Computed properties of Ta2NbP3 (Pmc21)

Ta2NbP3 was built from Ta2NbN3 (Pmc21; itself made from TaN by substitution) by replacing N by P.

We optimised the atoms and lattice with plane-wave PBE in VASP, keeping the symmetry. We then ran r2SCAN (VASP) on the result. For comparison we relaxed it with the machine-learned potential MACE-MPA-0.

Computing times, on virtual CPUs of a shared server
Method | k-points | One run
PBE (VASP) | 9×3×5 | 3.8 min on 1 CPU
r2SCAN (VASP) | 9×3×5 | 3.1 min on 4 CPUs
MACE-MPA-0 | n/a | under 1 s on 1 CPU
One run is the wall time to compute the 12-atom cell from scratch, at fixed geometry with those k-points, plus any analysis of its bands, orbitals and charges, which differs between methods.

An atom moved by 1.0 Å as the cell relaxed, so its bonds may not be those that it was built with. The cell's proportions changed by 26% as it relaxed. The density of states is a broadened average over interpolated bands, and can be 20% or more from the value at the Fermi level itself. The formation energy's elemental references include orthorhombic P.

The crystal is orthorhombic (Pmc21). Its primitive cell in fractional coordinates:
a, b, c = 3.19, 9.156, 6.685 Å; α, β, γ = 90°, 90°, 90°
P 0 0.0938 0.2794
P 0 0.9062 0.7794
P 0 0.347 0.6278
P 0 0.6267 0.6819
P 0 0.3733 0.1819
P 0 0.653 0.1278
Nb 0.5 0.4938 0.9171
Nb 0.5 0.5062 0.4171
Ta 0 0.1883 0.9192
Ta 0.5 0.0622 0.5746
Ta 0.5 0.9378 0.0746
Ta 0 0.8117 0.4192

Method | Formation energy (eV/atom) | Volume per atom (Å³) | Bulk modulus (GPa) | Density of states within 0.4 eV of E_F (states/eV per atom)
PBE | −0.512 | 16.27 | n/a | 0.47
MACE-MPA-0 | −0.547 | 15.99 | 146 | n/a
r2SCAN | n/a | n/a | n/a | 0.42

It has no band gap in PBE, and the states at the Fermi level are mainly Ta d and Nb d.

At 0 K, MACE-MPA-0 finds no imaginary vibration in a supercell of 24 atoms.